Relaxed structures: CuBiTe2

In CuBiTe2, every Bi atom was replaced by As, Sb or La. Each began in the structure of CuBiTe2, and the atoms and the lattice relaxed within its symmetry.

CuAsTe2 (R-3m), unstable to distortion according to a learned potential, relaxed in PBEsol (VASP):
{"group": "R-3m", "cell": {"a": 3.983, "c": 19.429}, "sites": [["As", "3a", 0, 0, 0], ["Cu", "3b", 0, 0, 0.5], ["Te", "6c", 0, 0, 0.2429]]}

CuSbTe2 (R-3m), unstable to distortion according to a learned potential, relaxed in r2SCAN (VASP):
{"group": "R-3m", "cell": {"a": 4.171, "c": 20.409}, "sites": [["Cu", "3b", 0, 0, 0.5], ["Sb", "3a", 0, 0, 0], ["Te", "6c", 0, 0, 0.239]]}

CuLaTe2 (R-3m), unstable to distortion according to a learned potential, relaxed in r2SCAN (VASP):
{"group": "R-3m", "cell": {"a": 4.471, "c": 20.271}, "sites": [["Cu", "3b", 0, 0, 0.5], ["La", "3a", 0, 0, 0], ["Te", "6c", 0, 0, 0.2391]]}

CuLaTe2 (R-3m), unstable to distortion according to a learned potential, relaxed in PBEsol (VASP):
{"group": "R-3m", "cell": {"a": 4.399, "c": 19.782}, "sites": [["Cu", "3b", 0, 0, 0.5], ["La", "3a", 0, 0, 0], ["Te", "6c", 0, 0, 0.2374]]}
